Relaxed structures: LiBaAs

In LiBaAs, every As atom was replaced by P or Bi. Each began in the structure of LiBaAs, and the atoms and the lattice relaxed within its symmetry.

LiBaP (P-6m2), relaxed in PBEsol (VASP):
{"group": "P-6m2", "cell": {"a": 4.38, "c": 4.454}, "sites": [["Ba", "1e", "2/3", "1/3", 0], ["Li", "1b", 0, 0, 0.5], ["P", "1d", "1/3", "2/3", 0.5]]}

LiBaBi (P-6m2), relaxed in PBEsol (VASP):
{"group": "P-6m2", "cell": {"a": 4.856, "c": 4.79}, "sites": [["Ba", "1e", "2/3", "1/3", 0], ["Bi", "1d", "1/3", "2/3", 0.5], ["Li", "1b", 0, 0, 0.5]]}

LiBaP (P-6m2), held on the lattice of LiBaAs, relaxed in PBEsol (VASP):
{"group": "P-6m2", "cell": {"a": 4.493, "c": 4.537}, "sites": [["Ba", "1e", "2/3", "1/3", 0], ["Li", "1b", 0, 0, 0.5], ["P", "1d", "1/3", "2/3", 0.5]]}
